Relaxed structures: Sr2HfO4

In Sr2HfO4 at 4 GPa, every Hf atom was replaced by Ti, Zr or Pb. Each began in the structure of Sr2HfO4, and the atoms and the lattice relaxed at 4 GPa within its symmetry.

Sr2TiO4 (I4/mmm), at 4 GPa, relaxed in PBE (Quantum ESPRESSO):
{"group": "I4/mmm", "cell": {"a": 3.882, "c": 12.532}, "sites": [["O", "4c", 0, 0.5, 0], ["O", "4e", 0, 0, 0.1592], ["Sr", "4e", 0, 0, 0.3543], ["Ti", "2a", 0, 0, 0]]}

Sr2ZrO4 (I4/mmm), at 4 GPa, relaxed in PBE (Quantum ESPRESSO):
{"group": "I4/mmm", "cell": {"a": 4.106, "c": 12.677}, "sites": [["O", "4c", 0, 0.5, 0], ["O", "4e", 0, 0, 0.1662], ["Sr", "4e", 0, 0, 0.3528], ["Zr", "2a", 0, 0, 0]]}
